Relaxed structures: In3GaN4

In In3GaN4, one N atom in 16 (site 4 of 4) was replaced by O or S. All runs used one cell of 32 atoms, in which the atoms and the lattice relaxed.

O substituting for N (site 4 of 4) in In3GaN4 (P3m1), 1 in 16, relaxed in PBEsol (Quantum ESPRESSO):
{"group": "P3m1", "cell": {"a": 6.907, "c": 11.288}, "sites": [["Ga", "1b", "1/3", "2/3", 0.753], ["Ga", "3d", 0.3349, 0.1675, 0.7525], ["In", "1a", 0, 0, 0.5119], ["In", "1a", 0, 0, 0.9825], ["In", "1b", "1/3", "2/3", 0.2531], ["In", "3d", 0.0003, 0.5001, 0.5112], ["In", "3d", 0.0011, 0.5005, 0.9911], ["In", "3d", 0.3392, 0.1696, 0.2527], ["N", "1a", 0, 0, 0.7054], ["N", "1b", "1/3", "2/3", 0.4434], ["N", "1b", "1/3", "2/3", 0.9242], ["N", "3d", 0.0012, 0.5006, 0.1825], ["N", "3d", 0.3323, 0.1662, 0.4422], ["N", "3d", 0.3353, 0.1676, 0.9246], ["N", "3d", 0.5001, 0.0002, 0.7044], ["O", "1a", 0, 0, 0.1792]]}

S substituting for N (site 4 of 4) in In3GaN4 (P3m1), 1 in 16, relaxed in PBEsol (Quantum ESPRESSO):
{"group": "P3m1", "cell": {"a": 6.973, "c": 11.416}, "sites": [["Ga", "1b", "1/3", "2/3", 0.7558], ["Ga", "3d", 0.3444, 0.1722, 0.7497], ["In", "1a", 0, 0, 0.5154], ["In", "1a", 0, 0, 0.9459], ["In", "1b", "1/3", "2/3", 0.2524], ["In", "3d", 0.004, 0.502, 0.5132], ["In", "3d", 0.3628, 0.1814, 0.2624], ["In", "3d", 0.5001, 0.0001, 0.9926], ["N", "1a", 0, 0, 0.7099], ["N", "1b", "1/3", "2/3", 0.4422], ["N", "1b", "1/3", "2/3", 0.9265], ["N", "3d", 0.0013, 0.5007, 0.1836], ["N", "3d", 0.0015, 0.5007, 0.7036], ["N", "3d", 0.3337, 0.1669, 0.4487], ["N", "3d", 0.3449, 0.1724, 0.9199], ["S", "1a", 0, 0, 0.1679]]}
